Computed properties of Pd4Cd5 (C2/m)

Pd4Cd5 was modelled from Pd4Ag5 (C2/m) by replacing Ag by Cd.

The geometry is from r2SCAN (VASP, 500 eV cutoff) under symmetry constraints. Values from PBEsol (GPAW) and the machine-learned potential PET-MAD-S 1.6 follow a separate relaxation.

Computing times, on virtual CPUs of a shared Intel Xeon server
Method | k-points | One run
r2SCAN (VASP) | 8×8×4 | not given
PBEsol (GPAW) | 8×8×4 | 2.7 min on 8 CPUs
PET-MAD-S 1.6 | n/a | under 1 s on 1 CPU
One run is the wall time to compute the 9-atom cell from scratch, at fixed geometry with those k-points, plus any analysis of its bands, orbitals and charges, which differs between methods.

Optical values are for the mean permittivity over polarisations, from direct transitions, broadened by 0.1 eV or more, and lack excitons, local fields and phonons. They have a k-mesh of their own (12×12×6), which can leave them a few per cent off. Free electrons have Gaussian fillings of 0.2 eV here, and an assumed damping of 0.1 eV. In tests on known metals, the reflectance of orange or red light was typically 5 points off, but up to 30 in coloured ones such as copper and gold. In tests on known crystals, the index and extinction at 193 nm were typically 0.1 off, and at times 0.6. The density of states is a broadened average over interpolated bands, and can be 20% or more from the value at the Fermi level itself.

Property | r2SCAN | PBEsol | PET-MAD-S 1.6
Formation energy (eV/atom) | −0.346 | −0.336 | −0.371
Volume per atom (Å³) | 17.48 | 16.82 | 17.35
Reflectance at 589 nm (%) | 64.2 | 64.9 | n/a
Refractive index at 589 nm | 1.27 | 1.32 | n/a
Extinction coefficient at 193 nm | 1.59 | 1.65 | n/a
Bulk modulus (GPa) | n/a | n/a | 107
Density of states at E_F (states/eV per atom) | 0.30 | 0.31 | n/a

It has no band gap in r2SCAN.

At 0 K, PET-MAD-S 1.6 finds no imaginary vibration in a supercell of 72 atoms.

data_Pd4Cd5
_symmetry_space_group_name_H-M 'C2/m'
_symmetry_Int_Tables_number 12
_cell_length_a 9.202
_cell_length_b 4.083
_cell_length_c 8.803
_cell_angle_alpha 90
_cell_angle_beta 107.95
_cell_angle_gamma 90
loop_
_atom_site_label
_atom_site_fract_x
_atom_site_fract_y
_atom_site_fract_z
Pd1 0.3456 0 0.1114
Pd2 0.3359 0 0.4449
Cd1 0 0 0
Cd2 0.0088 0 0.3405
Cd3 0.6834 0 0.2259